Relaxed structures from a DFT study of N on O's site in GeO2 (P3121)

They can include metastable forms and reference structures, such as a clean host or a free molecule. Learned potentials proposed many of the starting structures, and made any amorphous part.

A periodic cell (Ge24NO47, charge +2, net moment 1 μB), relaxed in HSE06:
72
Lattice="-4.9875 -8.6387 0 -9.9751 0 0 0 0 -11.3487" pbc="T T T"
Ge -6.151 -1.959 -11.268
O -9.439 -4.245 -10.98
O -4.387 -4.706 -10.826
O -6.754 -0.391 -10.848
O -1.877 -0.346 -10.83
O -13.779 -7.288 -9.96
O -6.351 -3.002 -9.881
O -11.186 -2.544 -9.879
Ge -12.688 -8.542 -9.465
O -7.493 -6.155 -9.514
Ge -5.374 -4.368 -9.431
Ge -10.248 -4.072 -9.437
Ge -2.109 -0.917 -9.193
O -11.217 -5.431 -9.008
N -6.396 -5.854 -8.928
O -8.709 -1.2 -8.899
O -3.66 -1.53 -8.8
O -11.629 -8.08 -8.174
O -9.191 -3.788 -8.117
O -4.369 -4.099 -8.017
O -1.416 0 -7.938
Ge -11.056 -6.541 -7.635
Ge -6.014 -6.979 -7.498
Ge -8.552 -2.271 -7.541
Ge -3.682 -2.626 -7.411
O -4.345 -7.005 -7.055
O -9.419 -6.811 -7.134
O -1.976 -2.74 -6.993
O -6.934 -2.585 -7.024
O -11.9 -5.94 -6.234
O -9.465 -1.707 -6.175
O -6.895 -6.365 -6.137
O -4.446 -1.864 -6.068
Ge -8.565 -6.401 -5.682
Ge -13.519 -6.274 -5.691
Ge -11.08 -2.026 -5.634
Ge -6.112 -2.009 -5.603
O -4.195 -4.739 -5.195
O -9.049 -4.829 -5.064
O -1.775 -0.539 -5.061
O -6.659 -0.43 -5.146
O -8.848 -7.47 -4.334
O -13.669 -7.331 -4.307
O -6.304 -3.107 -4.266
O -11.099 -3.075 -4.232
Ge -10.187 -4.469 -3.824
Ge -5.237 -4.413 -3.837
Ge -2.838 -0.112 -3.752
Ge -7.708 -0.037 -3.829
O -6.217 -5.796 -3.463
O -8.683 -1.434 -3.4
O -11.285 -5.686 -3.31
O -3.856 -1.419 -3.232
O -11.808 -8.292 -2.369
O -4.315 -4.04 -2.399
O -6.928 -8.249 -2.33
O -9.187 -4.029 -2.281
Ge -6.252 -6.685 -1.973
Ge -11.29 -6.715 -1.894
Ge -3.739 -2.494 -1.873
Ge -8.575 -2.314 -1.93
O -2.063 -2.706 -1.37
O -4.711 -7.001 -1.27
O -9.644 -6.712 -1.301
O -7.036 -2.665 -1.266
O -7.143 -5.635 -0.867
Ge -8.812 -5.273 -0.862
O -9.541 -1.534 -0.724
O -12.169 -5.965 -0.611
O -4.518 -1.823 -0.473
Ge -1.189 -1.765 -0.239
Ge -3.791 -6.248 -0.004

A periodic cell (Ge24NO47, charge +1), relaxed in HSE06:
72
Lattice="-4.9875 -8.6387 0 -9.9751 0 0 0 0 -11.3487" pbc="T T T"
Ge -8.418 -5.857 -11.254
Ge -6.128 -2.014 -11.304
O -9.405 -4.424 -10.933
O -4.281 -4.743 -10.803
O -6.654 -0.458 -10.755
O -1.859 -0.425 -10.785
O -13.741 -7.357 -10.05
O -6.439 -3.161 -10.015
O -11.196 -2.649 -9.903
O -7.836 -6.12 -9.556
Ge -12.705 -8.611 -9.47
Ge -5.461 -4.519 -9.534
Ge -10.239 -4.148 -9.428
N -6.431 -6.08 -9.259
Ge -2.142 -1.079 -9.176
O -11.214 -5.508 -8.994
O -3.756 -1.621 -8.904
O -8.776 -1.24 -8.919
O -11.748 -8.129 -8.109
O -4.554 -4.155 -8.053
O -9.253 -3.807 -8.06
O -1.555 -0.054 -7.937
Ge -6.156 -6.988 -7.67
Ge -11.14 -6.59 -7.602
Ge -3.845 -2.678 -7.485
Ge -8.639 -2.271 -7.521
O -4.499 -6.989 -7.13
O -2.099 -2.676 -7.131
O -9.542 -6.935 -7.046
O -7.011 -2.476 -6.995
O -6.995 -6.29 -6.315
O -12.044 -5.89 -6.299
O -9.588 -1.707 -6.188
O -4.516 -1.857 -6.124
Ge -3.69 -6.236 -5.772
Ge -8.613 -6.351 -5.699
Ge -1.243 -2.051 -5.699
Ge -6.17 -1.896 -5.583
O -4.326 -4.685 -5.293
O -9.123 -4.77 -5.181
O -1.839 -0.543 -5.093
O -6.621 -0.301 -5.091
O -11.294 -3.191 -4.39
O -8.756 -7.358 -4.281
O -13.641 -7.196 -4.316
O -6.338 -3.012 -4.258
Ge -5.264 -4.324 -3.868
Ge -10.127 -4.35 -3.818
Ge -12.598 -8.456 -3.733
Ge -2.789 -0.039 -3.731
O -6.211 -5.719 -3.454
O -8.662 -1.142 -3.313
O -10.986 -5.696 -3.16
O -3.854 -1.295 -3.178
O -4.259 -3.969 -2.483
O -9.167 -3.782 -2.485
O -6.806 -8.203 -2.347
O -11.636 -8.148 -2.305
Ge -6.128 -6.637 -1.984
Ge -8.54 -2.251 -1.994
Ge -3.695 -2.444 -1.884
Ge -10.965 -6.65 -1.705
O -4.523 -6.929 -1.396
O -2.004 -2.643 -1.436
O -6.947 -2.534 -1.395
O -9.43 -6.915 -0.878
O -6.94 -5.667 -0.769
O -9.453 -1.576 -0.645
O -11.999 -5.926 -0.51
O -4.463 -1.894 -0.429
Ge -1.119 -1.796 -0.236
Ge -3.658 -6.253 -0.043

A periodic cell (Ge24NO47, net moment 1 μB), relaxed in HSE06:
72
Lattice="-4.9875 -8.6387 0 -9.9751 0 0 0 0 -11.3487" pbc="T T T"
Ge -8.594 -6.291 -11.331
O -4.249 -4.722 -10.852
O -6.758 -0.373 -10.855
O -9.205 -4.748 -10.819
O -1.728 -0.419 -10.827
O -8.777 -7.396 -9.997
O -13.746 -7.302 -9.969
O -11.231 -3.026 -9.988
O -6.213 -2.934 -9.968
Ge -12.721 -8.618 -9.465
Ge -10.205 -4.322 -9.459
Ge -5.24 -4.291 -9.483
Ge -2.734 -0.029 -9.458
N -6.405 -5.607 -8.982
O -11.232 -5.621 -8.941
O -8.747 -1.29 -8.946
O -3.744 -1.341 -8.948
O -6.725 -8.272 -8.083
O -11.726 -8.219 -8.093
O -9.216 -3.896 -8.09
O -4.255 -3.922 -8.087
Ge -11.106 -6.685 -7.568
Ge -6.125 -6.723 -7.557
Ge -8.611 -2.353 -7.572
Ge -3.623 -2.392 -7.565
O -4.485 -6.966 -7.028
O -9.465 -6.916 -7.05
O -6.974 -2.601 -7.046
O -1.985 -2.628 -7.039
O -6.969 -6.052 -6.184
O -11.966 -6.039 -6.198
O -9.469 -1.711 -6.2
O -4.477 -1.726 -6.2
Ge -8.613 -6.271 -5.674
Ge -3.629 -6.281 -5.674
Ge -6.116 -1.954 -5.675
Ge -1.131 -1.954 -5.679
O -9.222 -4.729 -5.159
O -4.25 -4.742 -5.16
O -6.726 -0.413 -5.158
O -1.751 -0.415 -5.167
O -13.72 -7.328 -4.287
O -8.75 -7.335 -4.303
O -11.228 -3.007 -4.297
O -6.252 -3.018 -4.302
Ge -12.694 -8.632 -3.78
Ge -10.207 -4.313 -3.783
Ge -5.229 -4.321 -3.781
Ge -2.736 0.001 -3.792
O -11.226 -5.619 -3.268
O -6.25 -5.623 -3.251
O -8.727 -1.298 -3.264
O -3.753 -1.31 -3.284
O -11.699 -8.218 -2.411
O -6.734 -8.231 -2.417
O -9.215 -3.9 -2.413
O -4.239 -3.9 -2.411
Ge -11.086 -6.677 -1.892
Ge -6.11 -6.699 -1.889
Ge -8.596 -2.365 -1.894
Ge -3.621 -2.359 -1.9
O -9.445 -6.899 -1.378
O -4.465 -6.928 -1.379
O -6.957 -2.59 -1.37
O -1.982 -2.599 -1.378
O -6.946 -6.077 -0.491
O -11.951 -6.026 -0.525
O -9.456 -1.723 -0.522
O -4.469 -1.678 -0.54
Ge -3.616 -6.259 -0.013
Ge -11.096 -1.957 -0.007
Ge -6.108 -1.903 -0.012

A periodic cell (Ge24NO47, charge -1), relaxed in HSE06:
72
Lattice="-4.9875 -8.6387 0 -9.9751 0 0 0 0 -11.3487" pbc="T T T"
Ge -8.56 -6.279 -11.29
Ge -3.645 -6.214 -11.344
Ge -6.088 -1.933 -11.334
Ge -1.119 -1.938 -11.342
O -6.731 -0.387 -10.858
O -9.205 -4.74 -10.806
O -4.261 -4.683 -10.839
O -1.71 -0.403 -10.8
O -8.795 -7.435 -10.016
O -13.709 -7.307 -9.987
O -11.221 -3.019 -9.984
O -6.22 -2.952 -9.956
Ge -12.696 -8.612 -9.478
Ge -5.359 -4.412 -9.454
Ge -10.201 -4.316 -9.447
Ge -2.712 -0.015 -9.413
N -6.457 -5.702 -9.068
O -3.732 -1.355 -8.975
O -8.732 -1.279 -8.951
O -11.22 -5.622 -8.933
O -11.703 -8.222 -8.098
O -4.285 -3.95 -8.107
O -9.254 -3.871 -8.061
O -6.784 -8.289 -7.993
Ge -11.098 -6.685 -7.558
Ge -6.158 -6.662 -7.648
Ge -3.651 -2.431 -7.611
Ge -8.614 -2.337 -7.573
O -4.513 -6.971 -7.05
O -9.463 -6.913 -7.033
O -2.012 -2.654 -7.046
O -6.986 -2.58 -7.032
O -11.98 -6.054 -6.2
O -9.487 -1.704 -6.207
O -4.475 -1.731 -6.229
O -6.928 -6.134 -6.129
Ge -8.575 -6.289 -5.666
Ge -3.663 -6.29 -5.716
Ge -1.154 -1.963 -5.703
Ge -6.104 -1.942 -5.678
O -9.201 -4.748 -5.151
O -4.228 -4.734 -5.17
O -6.708 -0.402 -5.147
O -1.75 -0.433 -5.149
O -8.767 -7.354 -4.29
O -13.717 -7.314 -4.298
O -11.223 -3.02 -4.316
O -6.233 -3.009 -4.304
Ge -12.681 -8.601 -3.776
Ge -10.192 -4.312 -3.79
Ge -5.214 -4.324 -3.801
Ge -2.737 -0.008 -3.787
O -6.234 -5.629 -3.284
O -8.709 -1.272 -3.255
O -3.741 -1.329 -3.281
O -11.21 -5.604 -3.244
O -11.687 -8.191 -2.408
O -6.731 -8.227 -2.416
O -9.2 -3.875 -2.426
O -4.23 -3.911 -2.419
Ge -11.077 -6.656 -1.859
Ge -6.109 -6.687 -1.905
Ge -3.616 -2.374 -1.892
Ge -8.581 -2.346 -1.89
O -4.473 -6.913 -1.371
O -6.945 -2.579 -1.368
O -1.974 -2.589 -1.368
O -9.445 -6.878 -1.338
O -6.97 -6 -0.568
O -4.465 -1.675 -0.551
O -11.973 -5.995 -0.522
O -9.456 -1.712 -0.524

A periodic cell (Ge24NO47, charge +1), relaxed in HSE06:
72
Lattice="-4.9875 -8.6387 0 -9.9751 0 0 0 0 -11.3487" pbc="T T T"
Ge -1.137 -1.97 -11.333
O -4.225 -4.754 -10.962
Ge -8.563 -6.34 -10.931
O -1.901 -0.49 -10.855
O -6.734 -0.382 -10.845
O -9.227 -4.78 -10.614
O -6.777 -6.322 -10.54
O -6.235 -3.002 -10.059
O -13.711 -7.307 -10.016
O -11.306 -3.04 -9.974
O -9.07 -7.606 -9.844
Ge -5.289 -4.383 -9.613
Ge -2.902 -0.2 -9.457
Ge -7.751 -0.011 -9.483
N -6.505 -5.706 -9.265
Ge -10.32 -4.312 -9.342
O -3.85 -1.556 -8.961
O -8.809 -1.296 -8.985
O -11.365 -5.598 -8.821
O -6.86 -8.373 -8.128
O -11.798 -8.262 -8.066
O -4.429 -4.092 -8.108
O -9.347 -3.867 -7.979
Ge -6.285 -6.782 -7.755
Ge -3.756 -2.574 -7.56
Ge -8.709 -2.31 -7.573
Ge -11.202 -6.733 -7.513
O -4.663 -6.99 -7.062
O -9.58 -6.944 -6.956
O -2.114 -2.815 -7.03
O -7.073 -2.528 -7.046
O -7.046 -6.009 -6.376
O -4.557 -1.804 -6.207
O -9.595 -1.645 -6.235
O -12.104 -6.177 -6.111
Ge -3.81 -6.224 -5.773
Ge -1.25 -2 -5.753
Ge -8.636 -6.196 -5.702
Ge -6.21 -1.881 -5.701
O -1.935 -0.451 -5.363
O -4.299 -4.655 -5.254
O -9.23 -4.651 -5.182
O -6.783 -0.313 -5.157
O -8.633 -7.193 -4.265
O -11.26 -2.962 -4.297
O -6.338 -2.924 -4.298
O -13.84 -7.247 -4.166
Ge -7.675 -8.586 -3.886
Ge -10.169 -4.213 -3.78
Ge -5.214 -4.152 -3.844
Ge -12.539 -8.523 -3.671
O -6.032 -5.603 -3.31
O -11.075 -5.551 -3.153
O -3.731 -1.129 -3.194
O -8.695 -1.043 -3.105
Ge -5.19 -7.028 -2.818
O -6.363 -8.276 -2.749
O -9.135 -3.756 -2.466
O -4.16 -3.784 -2.528
O -11.435 -8.093 -2.419
Ge -3.554 -2.282 -1.902
Ge -10.799 -6.581 -1.776
Ge -8.577 -2.252 -1.84
O -4.183 -7.043 -1.448
O -1.924 -2.6 -1.409
O -6.917 -2.5 -1.413
O -9.146 -6.757 -1.2
O -4.419 -1.673 -0.523
O -11.777 -6.027 -0.436
O -9.456 -1.703 -0.445
Ge -13.456 -6.266 -0.036
Ge -6.063 -1.891 -0.024

A periodic cell (Ge24NO47, charge +5), relaxed in DD-RSH-CAM:
72
Lattice="-4.9875 -8.6387 0 -9.9751 0 0 0 0 -11.3487" pbc="T T T"
Ge -3.651 -6.036 -11.322
O -9.258 -4.397 -10.902
O -6.915 -0.322 -10.93
O -4.058 -4.461 -10.758
O -1.9 -0.451 -10.705
O -13.846 -7.147 -10.004
O -6.07 -2.817 -9.956
O -11.116 -2.646 -9.944
O -6.714 -6.493 -9.811
Ge -12.825 -8.483 -9.559
Ge -10.205 -4.144 -9.498
Ge -4.54 -3.422 -9.484
Ge -2.155 -1.26 -9.196
N -6.004 -6.458 -9.051
O -11.281 -5.38 -9.05
O -8.826 -1.128 -8.974
O -3.62 -2.042 -8.945
O -11.811 -8.023 -8.261
O -9.244 -3.741 -8.159
O -4.469 -4.275 -7.971
O -1.681 -0.187 -7.969
Ge -11.264 -6.506 -7.729
Ge -8.652 -2.209 -7.653
O -9.697 -6.724 -7.099
O -7.094 -2.443 -7.032
O -4.675 -7.382 -6.659
Ge -3.818 -3.45 -6.608
O -2.148 -3.031 -6.619
Ge -6.26 -7.983 -6.525
O -12.277 -5.882 -6.469
O -9.707 -1.633 -6.386
O -7.164 -6.55 -6.343
O -4.574 -2.024 -6.069
Ge -8.769 -6.364 -5.725
Ge -6.242 -1.907 -5.658
Ge -13.663 -6.41 -5.649
Ge -11.085 -2.171 -5.559
O -4.269 -4.698 -5.311
O -1.723 -0.477 -5.186
O -6.706 -0.341 -5.157
O -9.14 -4.826 -5.037
O -8.863 -7.471 -4.398
O -6.404 -3.038 -4.348
O -13.572 -7.208 -4.15
O -10.921 -2.928 -4.054
Ge -5.312 -4.24 -3.858
Ge -12.624 -8.6 -3.767
Ge -7.79 -8.597 -3.726
Ge -10.152 -4.424 -3.724
O -6.093 -5.718 -3.538
O -8.611 -1.338 -3.387
O -11.291 -5.585 -3.265
O -3.59 -1.397 -3.331
O -6.758 -8.094 -2.459
O -4.315 -3.864 -2.528
O -11.691 -8.228 -2.38
O -9.137 -3.965 -2.267
Ge -6.121 -6.541 -2.019
Ge -8.57 -2.239 -1.951
Ge -11.231 -6.658 -1.896
Ge -3.71 -2.378 -1.914
O -9.563 -6.62 -1.448
O -2.116 -2.66 -1.306
O -4.631 -6.692 -1.228
O -7.083 -2.621 -1.244
O -7.104 -5.628 -0.914
Ge -8.749 -5.223 -0.945
O -9.581 -1.515 -0.779
O -12.03 -5.966 -0.56
O -4.589 -1.644 -0.644
Ge -1.177 -1.754 -0.237
Ge -6.184 -1.807 -0.01

A periodic cell (Ge24NO47, charge +4, net moment 1 μB), relaxed in DD-RSH-CAM:
72
Lattice="-4.9875 -8.6387 0 -9.9751 0 0 0 0 -11.3487" pbc="T T T"
Ge -3.664 -6.093 -11.281
O -9.31 -4.288 -10.978
O -6.84 -0.356 -10.937
O -3.999 -4.49 -10.749
O -1.946 -0.496 -10.737
O -13.764 -7.204 -9.985
O -6.056 -2.858 -9.976
O -11.101 -2.65 -9.929
Ge -12.763 -8.529 -9.568
O -7.732 -6.525 -9.53
Ge -10.178 -4.146 -9.505
Ge -4.571 -3.533 -9.463
Ge -2.207 -1.272 -9.219
N -6.733 -6.267 -9.1
O -11.211 -5.425 -9.078
O -3.63 -2.129 -8.951
O -8.753 -1.186 -8.992
O -11.736 -8.076 -8.27
O -9.203 -3.776 -8.17
O -4.463 -4.314 -7.919
O -1.73 -0.387 -7.864
Ge -11.244 -6.538 -7.747
Ge -8.603 -2.248 -7.656
O -9.72 -6.752 -7.026
O -7.04 -2.477 -7.039
Ge -6.306 -7.885 -6.664
O -4.689 -7.384 -6.725
Ge -3.775 -3.439 -6.624
O -2.106 -3.038 -6.615
O -12.302 -5.89 -6.542
O -9.615 -1.681 -6.365
O -7.183 -6.492 -6.268
O -4.535 -2.024 -6.066
Ge -8.794 -6.351 -5.67
Ge -3.709 -6.413 -5.714
Ge -6.206 -1.925 -5.662
Ge -11.065 -2.095 -5.6
O -4.246 -4.706 -5.311
O -6.676 -0.359 -5.172
O -1.692 -0.406 -5.23
O -9.156 -4.806 -5.005
O -8.871 -7.478 -4.363
O -6.365 -3.05 -4.347
O -13.549 -7.207 -4.216
O -10.909 -2.845 -4.078
Ge -5.274 -4.259 -3.862
Ge -12.594 -8.579 -3.795
Ge -7.736 -8.59 -3.761
Ge -10.169 -4.344 -3.712
O -6.051 -5.734 -3.535
O -3.509 -1.408 -3.357
O -8.576 -1.304 -3.37
O -11.312 -5.5 -3.242
O -6.744 -8.085 -2.462
O -4.266 -3.867 -2.548
O -11.651 -8.175 -2.427
O -9.128 -3.916 -2.278
Ge -6.109 -6.54 -2.001
Ge -11.227 -6.608 -1.899
Ge -3.643 -2.387 -1.944
Ge -8.552 -2.209 -1.935
O -9.556 -6.567 -1.462
O -2.06 -2.693 -1.32
O -4.614 -6.716 -1.228
O -7.067 -2.625 -1.245
O -7.078 -5.565 -0.954
Ge -8.721 -5.191 -0.938
O -9.565 -1.478 -0.772
O -4.552 -1.659 -0.693
O -12.046 -5.985 -0.553
Ge -1.148 -1.788 -0.218
Ge -6.125 -1.845 -0.023

A periodic cell (Ge24NO47, charge +3), relaxed in DD-RSH-CAM:
72
Lattice="-4.9875 -8.6387 0 -9.9751 0 0 0 0 -11.3487" pbc="T T T"
Ge -6.204 -1.96 -11.287
O -9.413 -4.317 -10.956
O -4.379 -4.767 -10.809
O -6.814 -0.436 -10.823
O -1.895 -0.366 -10.785
O -13.783 -7.294 -9.979
O -6.298 -3.011 -9.901
O -11.146 -2.542 -9.898
Ge -12.696 -8.523 -9.458
O -7.242 -6.15 -9.52
Ge -10.225 -4.048 -9.461
Ge -5.234 -4.251 -9.441
Ge -2.057 -1.003 -9.194
O -11.211 -5.345 -8.969
N -6.307 -5.87 -8.895
O -3.583 -1.584 -8.752
O -8.691 -1.141 -8.831
O -11.635 -7.986 -8.233
O -9.155 -3.729 -8.186
O -4.346 -4.066 -7.994
O -1.407 -0.004 -7.983
Ge -11.073 -6.485 -7.654
Ge -8.543 -2.254 -7.535
Ge -5.977 -7.108 -7.361
Ge -3.648 -2.622 -7.349
O -9.45 -6.722 -7.155
O -4.343 -7.019 -6.973
O -6.95 -2.563 -7.012
O -1.972 -2.725 -6.938
O -11.916 -5.941 -6.254
O -6.963 -6.336 -6.223
O -9.48 -1.732 -6.194
O -4.469 -1.895 -6.063
Ge -8.608 -6.4 -5.697
Ge -13.48 -6.279 -5.642
Ge -11.057 -2.031 -5.605
Ge -6.117 -2.034 -5.602
O -4.197 -4.787 -5.165
O -1.766 -0.562 -5.055
O -6.664 -0.487 -5.127
O -9.063 -4.875 -5.022
O -8.816 -7.51 -4.411
O -13.602 -7.353 -4.31
O -6.279 -3.143 -4.306
O -11.044 -3.067 -4.229
Ge -10.192 -4.471 -3.817
Ge -5.23 -4.417 -3.835
Ge -7.683 -0.062 -3.828
Ge -2.83 -0.114 -3.771
O -6.185 -5.786 -3.445
O -8.653 -1.427 -3.381
O -11.287 -5.667 -3.315
O -3.827 -1.394 -3.222
O -11.801 -8.277 -2.398
O -6.955 -8.209 -2.371
O -4.335 -3.989 -2.426
O -9.218 -4.008 -2.289
Ge -6.293 -6.671 -1.984
Ge -11.314 -6.711 -1.932
Ge -3.775 -2.466 -1.885
Ge -8.617 -2.308 -1.937
O -9.697 -6.663 -1.34
O -2.139 -2.661 -1.324
O -4.801 -6.988 -1.223
O -7.127 -2.674 -1.217
O -7.221 -5.677 -0.896
Ge -8.858 -5.253 -0.919
O -9.605 -1.573 -0.754
O -12.226 -6.019 -0.667
O -4.601 -1.853 -0.51
Ge -1.228 -1.74 -0.247
Ge -3.804 -6.291 -0.027

A periodic cell (Ge24NO47, charge +2, net moment 1 μB), relaxed in DD-RSH-CAM:
72
Lattice="-4.9875 -8.6387 0 -9.9751 0 0 0 0 -11.3487" pbc="T T T"
Ge -6.171 -2.001 -11.258
O -9.456 -4.271 -10.977
O -4.384 -4.752 -10.787
O -6.764 -0.461 -10.817
O -1.887 -0.376 -10.822
O -13.742 -7.321 -10.009
O -6.3 -3.039 -9.89
O -11.145 -2.537 -9.876
Ge -12.666 -8.538 -9.471
O -7.406 -6.136 -9.522
Ge -5.341 -4.379 -9.408
Ge -10.224 -4.045 -9.448
Ge -2.068 -0.92 -9.202
O -11.188 -5.364 -8.971
N -6.35 -5.837 -8.89
O -3.58 -1.544 -8.77
O -8.665 -1.155 -8.847
O -11.621 -8 -8.231
O -9.178 -3.722 -8.158
O -6.384 -8.613 -7.98
O -4.346 -4.063 -8.027
Ge -11.068 -6.496 -7.646
Ge -6.022 -6.983 -7.491
Ge -8.549 -2.247 -7.533
Ge -3.657 -2.626 -7.403
O -9.461 -6.745 -7.115
O -4.384 -6.986 -7.022
O -6.963 -2.561 -6.994
O -1.987 -2.734 -6.943
O -11.94 -5.955 -6.266
O -6.94 -6.433 -6.155
O -9.491 -1.722 -6.196
O -4.466 -1.896 -6.099
Ge -8.582 -6.423 -5.682
Ge -13.522 -6.292 -5.692
Ge -11.073 -2.031 -5.621
Ge -6.1 -2.033 -5.607
O -4.19 -4.79 -5.165
O -6.642 -0.487 -5.116
O -9.036 -4.89 -5.007
O -1.782 -0.584 -5.032
O -8.839 -7.521 -4.383
O -13.614 -7.367 -4.349
O -6.253 -3.134 -4.299
O -11.023 -3.071 -4.243
Ge -10.168 -4.467 -3.815
Ge -5.217 -4.422 -3.837
Ge -2.835 -0.116 -3.758
Ge -7.679 -0.05 -3.835
O -6.178 -5.782 -3.443
O -8.631 -1.424 -3.37
O -11.273 -5.649 -3.304
O -3.812 -1.41 -3.201
O -11.806 -8.247 -2.406
O -6.958 -8.195 -2.366
O -4.317 -4.003 -2.427
O -9.203 -4.004 -2.282
Ge -6.289 -6.662 -1.977
Ge -11.318 -6.687 -1.92
Ge -3.75 -2.488 -1.87
Ge -8.594 -2.306 -1.925
O -9.703 -6.647 -1.315
O -2.112 -2.687 -1.317
O -4.792 -6.971 -1.229
O -7.101 -2.669 -1.217
O -7.213 -5.641 -0.919
Ge -8.851 -5.244 -0.889
O -9.596 -1.575 -0.752
O -12.24 -5.993 -0.67
O -4.577 -1.864 -0.507
Ge -1.209 -1.781 -0.214
Ge -3.819 -6.265 -0.01

A periodic cell (Ge24NO47, charge +1), relaxed in DD-RSH-CAM:
72
Lattice="-4.9875 -8.6387 0 -9.9751 0 0 0 0 -11.3487" pbc="T T T"
Ge -6.135 -2.045 -11.304
Ge -8.418 -5.837 -11.233
O -9.379 -4.419 -10.89
O -4.294 -4.801 -10.77
O -1.871 -0.458 -10.808
O -6.666 -0.527 -10.723
O -13.724 -7.405 -10.105
O -6.406 -3.2 -10.047
O -11.142 -2.616 -9.895
O -7.81 -6.131 -9.576
Ge -12.698 -8.615 -9.481
Ge -5.455 -4.532 -9.527
Ge -10.21 -4.106 -9.418
N -6.439 -6.058 -9.23
Ge -2.115 -1.075 -9.213
O -11.19 -5.427 -8.97
O -3.679 -1.66 -8.898
O -8.748 -1.2 -8.864
O -11.746 -8.048 -8.178
O -4.57 -4.124 -8.074
O -9.233 -3.745 -8.08
O -1.546 -0.046 -7.995
Ge -6.181 -7 -7.68
Ge -11.168 -6.539 -7.631
Ge -3.821 -2.691 -7.495
Ge -8.648 -2.236 -7.496
O -4.558 -6.965 -7.107
O -2.123 -2.712 -7.073
O -9.606 -6.873 -7.037
O -7.053 -2.429 -6.946
O -12.109 -5.89 -6.361
O -7.053 -6.373 -6.344
O -4.538 -1.886 -6.178
O -9.641 -1.725 -6.204
Ge -3.706 -6.25 -5.782
Ge -8.642 -6.38 -5.709
Ge -1.258 -2.089 -5.682
Ge -6.149 -1.906 -5.584
O -4.342 -4.735 -5.272
O -9.112 -4.828 -5.142
O -1.863 -0.616 -5.061
O -6.581 -0.343 -5.049
O -13.568 -7.219 -4.364
O -11.247 -3.232 -4.405
O -8.754 -7.414 -4.337
O -6.281 -3.021 -4.286
Ge -5.246 -4.324 -3.867
Ge -10.091 -4.354 -3.808
Ge -12.55 -8.449 -3.735
Ge -2.789 -0.044 -3.739
O -6.182 -5.686 -3.425
O -8.605 -1.094 -3.268
O -10.912 -5.668 -3.098
O -3.808 -1.282 -3.129
O -4.251 -3.93 -2.517
O -9.146 -3.719 -2.529
O -6.827 -8.145 -2.395
O -11.607 -8.096 -2.332
Ge -6.152 -6.615 -1.988
Ge -8.535 -2.224 -1.993
Ge -3.694 -2.444 -1.875
Ge -10.966 -6.633 -1.68
O -4.581 -6.897 -1.375
O -2.04 -2.649 -1.38
O -6.979 -2.519 -1.367
O -9.477 -6.856 -0.805
O -6.986 -5.683 -0.794
O -9.485 -1.61 -0.675
O -12.053 -5.959 -0.538
O -4.501 -1.935 -0.453
Ge -1.12 -1.815 -0.229
Ge -3.684 -6.275 -0.047

A periodic cell (Ge24NO47, net moment 1 μB), relaxed in DD-RSH-CAM:
72
Lattice="-4.9875 -8.6387 0 -9.9751 0 0 0 0 -11.3487" pbc="T T T"
Ge -8.605 -6.308 -11.334
O -9.202 -4.8 -10.784
O -4.246 -4.774 -10.821
O -1.724 -0.471 -10.795
O -6.754 -0.42 -10.824
O -8.728 -7.419 -10.028
O -13.703 -7.33 -10.002
O -11.188 -3.055 -10.022
O -6.169 -2.957 -10.004
Ge -12.699 -8.618 -9.467
Ge -10.183 -4.322 -9.459
Ge -5.214 -4.282 -9.487
Ge -2.713 -0.03 -9.459
N -6.358 -5.584 -8.955
O -11.191 -5.592 -8.907
O -8.703 -1.262 -8.913
O -3.703 -1.314 -8.914
O -11.723 -8.167 -8.126
O -6.722 -8.226 -8.115
O -4.249 -3.872 -8.119
O -9.214 -3.846 -8.123
Ge -11.117 -6.666 -7.567
Ge -3.633 -2.373 -7.565
Ge -8.621 -2.335 -7.572
Ge -6.141 -6.713 -7.546
O -9.512 -6.894 -7.013
O -4.531 -6.944 -6.994
O -7.019 -2.578 -7.014
O -2.03 -2.606 -7.005
O -12.013 -6.062 -6.232
O -7.015 -6.077 -6.209
O -9.514 -1.733 -6.235
O -4.522 -1.748 -6.234
Ge -8.626 -6.29 -5.67
Ge -3.641 -6.299 -5.673
Ge -6.127 -1.971 -5.676
Ge -1.141 -1.972 -5.678
O -9.22 -4.78 -5.125
O -4.249 -4.792 -5.126
O -6.724 -0.463 -5.125
O -1.748 -0.466 -5.133
O -13.679 -7.356 -4.32
O -8.71 -7.364 -4.333
O -11.187 -3.035 -4.331
O -6.21 -3.045 -4.337
Ge -12.673 -8.632 -3.78
Ge -10.187 -4.313 -3.783
Ge -5.209 -4.321 -3.78
Ge -2.714 0 -3.792
O -3.712 -1.282 -3.251
O -11.187 -5.591 -3.235
O -6.209 -5.594 -3.216
O -8.687 -1.271 -3.231
O -6.73 -8.18 -2.451
O -11.697 -8.169 -2.444
O -9.211 -3.851 -2.446
O -4.237 -3.85 -2.445
Ge -11.097 -6.66 -1.893
Ge -6.122 -6.681 -1.888
Ge -8.607 -2.347 -1.895
Ge -3.63 -2.341 -1.902
O -9.491 -6.878 -1.345
O -4.51 -6.906 -1.347
O -7.002 -2.567 -1.339
O -2.027 -2.576 -1.345
O -11.995 -6.05 -0.559
O -9.5 -1.745 -0.556
O -4.513 -1.698 -0.576
O -6.991 -6.098 -0.524
Ge -3.626 -6.279 -0.015
Ge -11.106 -1.976 -0.008
Ge -6.117 -1.917 -0.016
